Computed properties of U2Rh2Ga (P4/mbm)

U2Rh2Ga was built from U2Ir2Sn (P4/mbm) by replacing Sn by Ga, then replacing Ir by Rh.

Method
The geometry is from PBEsol (our DFT code, 420 eV cutoff) under symmetry constraints. Single-point runs followed with the hybrid HSE06 (our DFT code).

Computing times, on virtual CPUs of a shared Intel Xeon server
Method | k-points | One run
PBEsol (our DFT code) | 4×4×9 | 2.6 min on 2 CPUs
r2SCAN (VASP) | 4×4×9 | not given
rMS-RPBEl (VASP) | 4×4×9 | not given
HSE06 (our DFT code) | 4×4×9 | 5.1 min on 16 CPUs
One run is the wall time to compute the 10-atom cell from scratch, at fixed geometry with those k-points, plus any analysis of its bands, orbitals and charges, which differs between methods.

In compounds of U, Np and Pu the orbital moment opposes the spin and is usually the larger, so a spin moment doesn't compare with a measured moment. Several 5f metals to which DFT gives moments, such as δ-Pu and UAl2, really have no magnetic order. Spin-orbit coupling is strong in a 5f shell, and a method leaves it out unless its name or settings say otherwise. PBEsol: Without a Hubbard U, the 5f levels lie too near the Fermi level, and PBEsol's volumes for magnetic 5f compounds are typically 4 to 5% below the measured ones. HSE06: A partly filled 5f shell can settle in one of several states, which need not be the lowest, nor the same in every cell. HSE06 tends to make a metal's bands too wide and its moments too large, so a GGA is often nearer to measurement. Bulk U2Rh2Ga was computed with parallel spins. At its relaxed geometry under PBEsol, the lower of two antiparallel starts ends within 15 meV per magnetic atom, so the true order is left open.

Structure
The crystal is tetragonal (P4/mbm). Its primitive cell in extended XYZ format, in Å:
10
Lattice="7.1903 0 0 0 7.1903 0 0 0 3.6253" pbc="T T T"
Ga 0 0 1.813
Ga 3.595 3.595 1.813
Rh 2.577 1.018 1.813
Rh 4.613 6.172 1.813
Rh 6.172 2.577 1.813
Rh 1.018 4.613 1.813
U 1.201 2.394 0
U 5.989 4.796 0
U 4.796 1.201 0
U 2.394 5.989 0

Stability
At 0 K, PBEsol finds no imaginary vibration at the zone centre, though the machine-learned potential PET-OMat-S finds it unstable, with imaginary vibration in a supercell of 20 atoms (down to 39i cm⁻¹).

Properties
Method | Formation energy (eV/atom) | Spin moment per atom (μB) | Volume per atom (Å³) | Bulk modulus (GPa)
PBEsol | −0.334 | 0.46 | 18.74 | 149
HSE06 | n/a | 0.82 | n/a | n/a

It has no band gap in PBEsol, and the states at the Fermi level are mainly U f. It has none in HSE06 either.